Orthorhombic ZnMoO4 from first principles

ZnMoO4 was built from CuMoO4 (Cmcm) by replacing Cu by Zn.

Method
We optimised the atoms and lattice with plane-wave r2SCAN in VASP, keeping the symmetry. We then ran the hybrid HSE06 (VASP) on the result. For comparison we relaxed it with PBEsol (Quantum ESPRESSO) and the machine-learned potential PET-OMat-S.

Computing times, on virtual CPUs of a shared Intel Xeon server
Method | k-points | One run
r2SCAN (VASP) | 7×7×5 | not given
r2SCAN (GPAW) | 7×7×5 | 8.5 min on 8 CPUs
PBEsol (Quantum ESPRESSO) | 7×7×5 | not given
TASK (VASP) | 7×7×5 | not given
HSE06 (VASP) | 4×4×3 | not given
PET-OMat-S | n/a | under 1 s on 1 CPU
One run is the wall time to compute the 12-atom cell from scratch, at fixed geometry with those k-points, plus any analysis of its bands, orbitals and charges, which differs between methods.

Structure
Orthorhombic, Cmcm (No. 63), with a = 5.765 Å, b = 8.593 Å, c = 6.341 Å
O 8f (0, 0.237, 0.528), 8g (0.243, 0.023, 1/4)
Zn 4a (0, 0, 0)
Mo 4c (0, 0.644, 1/4)

Zn has 6 O at 2.04 to 2.13 Å; Mo has 4 O at 1.74 to 1.81 Å.

Stability
At 0 K, PET-OMat-S finds no imaginary vibration in a supercell of 48 atoms.

Properties
Band gap (eV): r2SCAN gives 3.97, HSE06 gives 5.16, PBEsol gives 3.60
Formation energy (eV/atom): r2SCAN gives −2.004, PBEsol gives −1.834
Volume per atom (Å³): r2SCAN gives 13.09, PBEsol gives 12.97, PET-OMat-S gives 13.81
Bulk modulus (GPa): PET-OMat-S gives 58
Harmonic-mean hole mass (m_e): r2SCAN gives 1.89

In r2SCAN the gap is indirect; the valence edge is mainly O p and Zn d; the conduction edge is mainly Mo d.

Experiment
A sample of this composition has been made, with a cell that fits P2/c (Mtioui-Sghaier et al., 2015).